Cubic MgCr5Te8 from first principles

This crystal was derived from MgCr5S8 (F-43m) by replacing S by Te.

The geometry is from PBEsol (Quantum ESPRESSO, 90 Ry cutoff) under symmetry constraints. Single-point runs followed with the hybrid HSE06 (VASP) and r2SCAN (GPAW). Values from the machine-learned potential MACE-MPA-0 follow a separate relaxation.

Computing times, on virtual CPUs of a shared Intel Xeon server
Method | k-points | One run
PBEsol (Quantum ESPRESSO) | 5×5×5 | 5.5 min on 16 CPUs
r2SCAN (GPAW) | 5×5×5 | not given
HSE06 (VASP) | 6×6×6 | not given
HSEsol (VASP) | 3×3×3 | not given
MACE-MPA-0 | n/a | under 1 s on 1 CPU
PBEsol+DMFT (w2dynamics) | 6×6×6 | not given
One run is the wall time to compute the 14-atom cell from scratch, at fixed geometry with those k-points, plus any analysis of its bands, orbitals and charges, which differs between methods. HSE06 (VASP) takes its exact exchange from every second k-point along each axis. DMFT's k-points and times are for primitive cells, which can have fewer atoms, and one run covers its bands and all the iterations of its loop.

HSE06 tends to make a metal's bands too wide and its moments too large, so a GGA is often nearer to measurement. The density of states is a broadened average over interpolated bands, and can be 20% or more from the value at the Fermi level itself. The spins were started parallel, and another order may lie lower.

Property | Method and value
Formation energy (eV/atom) | PBEsol gives −0.203, MACE-MPA-0 gives −0.262
Spin moment per atom (μB) | PBEsol gives 1.14, HSE06 gives 1.14, r2SCAN gives 1.14
Volume per atom (Å³) | PBEsol gives 26.26, MACE-MPA-0 gives 28.09
Bulk modulus (GPa) | MACE-MPA-0 gives 51
Density of states within 0.4 eV of E_F (states/eV per atom) | PBEsol gives 0.28, HSE06 gives 0.18, r2SCAN gives 0.24

It has no band gap in PBEsol, and the states at the Fermi level are mainly Te p and Cr d. It has none in HSE06 either. Dynamical mean-field theory (PBEsol+DMFT in w2dynamics; U = 5.7 eV and J = 0.7 eV on Cr d; a static U of 2 eV on Te p) describes the paramagnet at 600 K. Such results depend on U and J, and some true Mott insulators stay metals. The paramagnet is a bad metal, in which d electrons of Cr scatter too strongly to form quasiparticles, so it has no mass enhancement. It has unscreened d moments of up to 4.5 μB.

At 0 K, MACE-MPA-0 finds no imaginary vibration at the zone centre.

The crystal is cubic, F-43m (No. 216), with a = 11.371 Å. Its sites are Mg 4a (0, 0, 0); Te 16e (0.1155, 0.1155, 0.3845), 16e (0.1384, 0.1384, 0.8616); Cr 4c (1/4, 1/4, 1/4), 16e (0.1244, 0.1244, 0.6244).